Tetragonal Nb3CrC4 from first principles

This crystal was derived from Ta3CrC4 (P4/mmm; itself made from TaC by substitution) by replacing Ta by Nb.

Method
VASP relaxed the cell in PBEsol, with PBE PAW potentials (C, Cr_pv, Nb_sv), a 520 eV cutoff, Gaussian smearing of 0.1 eV. That geometry also served for the hybrid HSE06 (our DFT code).

Computing times, on virtual CPUs of a shared Intel Xeon server
Method | k-points | One run
PBEsol (VASP) | 11×11×4 | not given
MGGAC (VASP) | 11×11×4 | not given
r2SCAN (our DFT code) | 11×11×4 | 87 s on 1 CPU
HSE06 (our DFT code) | 9×9×3 | 1.7 min on 4 CPUs
PBEsol+DMFT (w2dynamics) | 16×16×6 | not given
One run is the wall time to compute the 8-atom cell from scratch, at fixed geometry with those k-points, plus any analysis of its bands, orbitals and charges, which differs between methods. DMFT's k-points and times are for primitive cells, which can have fewer atoms, and one run covers its bands and all the iterations of its loop.

The formation energy's elemental references include diamond-cubic C. The anisotropy is the energy with the spins across an axis, as a mean over such directions, less that with them along it. Here that axis is the crystal's main axis of symmetry. It is the spin-orbit part alone, with no dipolar or shape energy, for a perfectly ordered crystal at 0 K, from the magnetic force theorem on a finer k-mesh than the one listed (in the first method, 21×21×8). In tests on 17 metals, PBEsol gave the measured sign for 16, but came within a factor of two for only 10. HSE06 tends to make a metal's bands too wide and its moments too large, so a GGA is often nearer to measurement. The spins were started parallel, and another order may lie lower.

Structure
The crystal is tetragonal, P4/mmm (No. 123), with a = 3.109 Å, c = 8.699 Å. Its sites are C 1b (0, 0, 1/2), 2h (1/2, 1/2, 0.259), 1a (0, 0, 0); Cr 1d (1/2, 1/2, 1/2); Nb 2g (0, 0, 0.260), 1c (1/2, 1/2, 0).

Properties
Property | Method and value
Formation energy (eV/atom) | PBEsol gives −0.398
Spin moment per atom (μB) | PBEsol gives 0.20, HSE06 gives 0.32
Volume per atom (Å³) | PBEsol gives 10.51
Magnetocrystalline anisotropy (positive for an easy axis), in meV/atom | PBEsol gives 0.004

It has no band gap in PBEsol, and the states at the Fermi level are mainly Cr d and Nb d. It has none in HSE06 either. Dynamical mean-field theory (PBEsol+DMFT in w2dynamics; U = 4.5 eV and J = 0.7 eV on Cr d; U = 3 eV and J = 0.48 eV on Nb d) describes the paramagnet at 600 K. Such results depend on U and J. The paramagnet is a bad metal, in which d electrons of Cr scatter too strongly to form quasiparticles, so it has no mass enhancement. It has unscreened d moments of up to 1.5 μB.

Stability
At 0 K, PBEsol in our DFT code finds no imaginary vibration at the zone centre, though the machine-learned potential SevenNet-0 finds it unstable, with imaginary vibration at the zone centre (down to 102i cm⁻¹).